Ga4Al2As5P (P1)

Ga4Al2As5P was modelled from In2AlP3 (Cc; itself made from InP by substitution) by replacing In by Ga, then replacing 83.3% of the P by As in an ordered pattern.

Method
VASP relaxed the cell in r2SCAN, with PBE PAW potentials (Al, P, Ga_d, As), a 450 eV cutoff, Gaussian smearing of 0.02 eV. That geometry also served for the hybrid HSE06@PBE (GPAW). A copy was also relaxed with PBEsol (VASP).

Computing times, on virtual CPUs of a shared Intel Xeon server
Method | k-points | One run
r2SCAN (VASP) | 5×5×4 | not given
PBEsol (VASP) | 5×5×4 | not given
MS2 (GPAW) | 5×5×4 | 3.1 min on 4 CPUs
HSE06@PBE (GPAW) | 3×3×2 | 78 s on 2 CPUs
One run is the wall time to compute the 12-atom cell from scratch, at fixed geometry with those k-points, plus any analysis of its bands, orbitals and charges, which differs between methods.

The formation energy's elemental references include orthorhombic P.

Structure
Triclinic, P1 (No. 1), with a = 6.878 Å, b = 6.879 Å, c = 7.657 Å, α = 90.0°, β = 63.3°, γ = 60.0°
Al (0.497, 0.335, 0.503), (0.173, 0.836, 0.002)
As (0.748, 0.209, 0.128), (0.416, 0.711, 0.627), (0.081, 0.376, 0.626), (0.086, 0.540, 0.121), (0.751, 0.040, 0.625)
P (0.416, 0.875, 0.126)
Ga (0.172, 0.997, 0.492), (0.823, 0.508, 0.002), (0.836, 0.665, 0.495), (0.501, 0.158, 0.002)

Properties
Property | Method and value
Band gap (eV) | r2SCAN gives 1.50, HSE06@PBE gives 1.79, PBEsol gives 1.03
Formation energy (eV/atom) | r2SCAN gives −0.514, PBEsol gives −0.358
Volume per atom (Å³) | r2SCAN gives 22.36, PBEsol gives 22.30
Harmonic-mean electron mass (m_e) | r2SCAN gives 0.184, PBEsol gives 0.160

In r2SCAN the gap is direct; the valence edge is mainly As p.

Stability
At 0 K, the machine-learned potential MACE-MPA-0 finds no imaginary vibration in a supercell of 48 atoms. Its r2SCAN energy of mixing from Ga2AlP3 and Ga2AlAs3 in the Cc structure is +4 meV/atom.